ScInGaAl2N5 (Cm)

ScInGaAl2N5 was modelled from In2GaAl2N5 (Imm2; itself made from AlN by substitution) by replacing 50% of the In by Sc in an ordered pattern.

Method
PBEsol: plane-wave DFT (Quantum ESPRESSO), gave the structure
PET-OMat-S: machine-learned potential, relaxed for itself
r2SCAN: meta-GGA DFT (VASP), at the PBEsol geometry

Computing times, on virtual CPUs of a shared server
Method | k-points | One run
PBEsol (Quantum ESPRESSO) | 8×8×8 | 3.9 min on 8 CPUs
r2SCAN (VASP) | 8×8×8 | not given
PET-OMat-S | n/a | under 1 s on 1 CPU
One run is the wall time to compute the 10-atom cell from scratch, at fixed geometry with those k-points, plus any analysis of its bands, orbitals and charges, which differs between methods.

Structure
{"space_group": "Cm (No. 8)", "abc_angstrom": [17.185, 3.251, 4.541], "angles": [90, 105.3, 90], "sites": [["N", "2a", 0.4092, 0, 0.6855], ["N", "2a", 0.0001, 0, 0.2527], ["N", "2a", 0.5932, 0, 0.867], ["N", "2a", 0.1887, 0, 0.4178], ["N", "2a", 0.8082, 0, 0.012], ["Al", "2a", 0.9073, 0, 0.9098], ["Al", "2a", 0.0931, 0, 0.0941], ["Ga", "2a", 0.501, 0, 0.5042], ["Sc", "2a", 0.6956, 0, 0.6981], ["In", "2a", 0.3036, 0, 0.3088]]}

Properties
Property | Method and value
Band gap (eV) | PBEsol gives 2.06, r2SCAN gives 2.56
Formation energy (eV/atom) | PBEsol gives −1.016, PET-OMat-S gives −0.952
Volume per atom (Å³) | PBEsol gives 12.23, PET-OMat-S gives 12.61
Bulk modulus (GPa) | PET-OMat-S gives 154

In PBEsol the gap is indirect; the valence edge is mainly N p.

Stability
At 0 K, PET-OMat-S finds no imaginary vibration in a supercell of 80 atoms. Its PBEsol energy of mixing from In2GaAl2N5 and Sc2GaAl2N5 in the Imm2 structure is −4 meV/atom.